Crystal record: Ti2Mo2CN (Cmmm)

The starting structure is that of Ti2N (P4_2/mnm), with 1/2 of the Ti replaced by Mo and 1/2 of the N replaced by C in one ordered arrangement.

How was it computed?
Structure relaxed by PBEsol in the program Quantum ESPRESSO. Relaxed separately: the machine-learned potential MACE-MPA-0.

Computing times, on virtual CPUs of a shared server
Method | k-points | One run
PBEsol (Quantum ESPRESSO) | 8×8×13 | 2.8 min on 4 CPUs
rSCAN (VASP) | 8×8×13 | not given
MACE-MPA-0 | n/a | under 1 s on 1 CPU
One run is the wall time to compute the 6-atom cell from scratch, at fixed geometry with those k-points, plus any analysis of its bands, orbitals and charges, which differs between methods.

A machine-learned potential finds that this structure, once disturbed, distorts and gains at least 83 meV per atom. The density of states is a broadened average over interpolated bands, and can be 20% or more from the value at the Fermi level itself. The formation energy's elemental references include diamond-cubic C.

Where are the atoms?
The crystal is orthorhombic (Cmmm). Its primitive cell in JSON:
{"lattice_angstrom": [[3.4934, -3.4797, 0.0], [3.4934, 3.4797, 0.0], [0.0, 0.0, 3.0185]], "species": ["C", "N", "Ti", "Ti", "Mo", "Mo"], "fractional": [[0.0, 0.0, 0.0], [0.5, 0.5, 0.5], [0.2995, 0.7005, 0.0], [0.7005, 0.2995, 0.0], [0.7939, 0.7939, 0.5], [0.2061, 0.2061, 0.5]]}

What does the calculation predict?
Property | PBEsol | MACE-MPA-0
Formation energy (eV/atom) | −0.775 | −0.744
Volume per atom (Å³) | 12.23 | 12.40
Density of states at E_F (states/eV per atom) | 0.71 | n/a

It has no band gap in PBEsol, and the states at the Fermi level are mainly Mo d and Ti d.

What is known of its stability?
At 0 K, MACE-MPA-0 finds it unstable, with imaginary vibration at the zone centre (down to 62i cm⁻¹).